Orthorhombic Co2Cr3MnC4 from first principles

The starting structure is that of Cr2IrB2 (Cmcm), with the Cr on one of its sites replaced by Mn, B replaced by C, and Ir replaced by Co.

VASP relaxed the atoms and the lattice in PBE, with PBE PAW potentials (C, Cr_pv, Mn_pv, Co), a 520 eV cutoff, Gaussian smearing of 0.1 eV and 10×10×2 k-points along the computed cell's own vectors. The spins are collinear and spin–orbit coupling is left out, so no moment has an orbital part. An atom's moment is the part within a sphere round it, so the atoms' moments needn't add up to the cell's. In a test, such moments on V to Ni lay typically 0.2 to 0.4 μB from measured ordered moments. In a test, a search of spin orders like the one below ended with antiparallel spins for three in four known antiferromagnets, and with parallel ones for seven in eight ferromagnets.

Computing times, on virtual CPUs of a shared Intel Xeon server
Method | k-points | Work | Runs | Total CPU time
PBE (VASP) | 10×10×2 | 1 cell of 20 atoms, relaxed | 15 | 23 h
A total includes any relaxation, mostly from another method's geometry, and further runs for band edges, spin states, other properties or references, whose cells and meshes can differ.

A machine-learned potential finds that the relaxed structure, once disturbed, distorts and gains about 39 meV per atom or more. The PBE formation energy is against the pure elements, each relaxed by the same method, and has no fitted corrections. In a test on known compounds, such values lay typically 0.05 eV per atom from measured enthalpies, and over 0.18 in one case of ten.

The crystal is orthorhombic (Cmcm). Its 20-atom cell in POSCAR format:
Co2Cr3MnC4
1.0
1.4353 -4.6091 0
1.4353 4.6091 0
0 0 13.2484
C Cr Mn Co
8 6 2 4
Direct
0.7976 0.2024 0.8832
0.7976 0.2024 0.6168
0.2024 0.7976 0.1168
0.6394 0.3606 0.8427
0.3606 0.6394 0.1573
0.6394 0.3606 0.6573
0.2024 0.7976 0.3832
0.3606 0.6394 0.3427
0.8366 0.1634 0.4505
0.9555 0.0445 0.25
0.0445 0.9555 0.75
0.1634 0.8366 0.5495
0.1634 0.8366 0.9505
0.8366 0.1634 0.0495
0.3035 0.6965 0.75
0.6965 0.3035 0.25
0.4353 0.5647 0.9064
0.4353 0.5647 0.5936
0.5647 0.4353 0.4064
0.5647 0.4353 0.0936

Spin moments in μB, in the same order of atoms:
PBE: 0.02 0.02 −0.02 −0.05 0.05 −0.05 −0.02 0.05 −0.84 −0.98 0.98 0.84 0.84 −0.84 −2.67 2.67 −0.22 −0.22 0.22 0.22

Property | Method and value
Net spin moment of the 20-atom cell | PBE gives 0.00 μB
Formation energy | PBE gives 0.305 eV/atom
Volume | PBE gives 8.76 Å³ per atom

In PBE the state given has antiparallel spins that cancel, and no gap or one of under 0.1 eV. Its spins started with sizes of 3 μB on some of the Cr and 4 μB on Mn. The crystal was first relaxed from a start with parallel spins, and two other patterns of signs were then tried at that geometry. The lower lay 9 meV per atom of Cr or Mn below the first state, so it was relaxed in its turn and is the one given. The first had antiparallel spins that don't cancel, with a net moment of 7.13 μB for this cell. So small a difference leaves the true order open. The relaxation kept the symmetry of the atoms and their starting spins. Any distortions of under 0.02 Å were then averaged out.

As the formation energy is positive, the crystal is unstable against its elements in this method.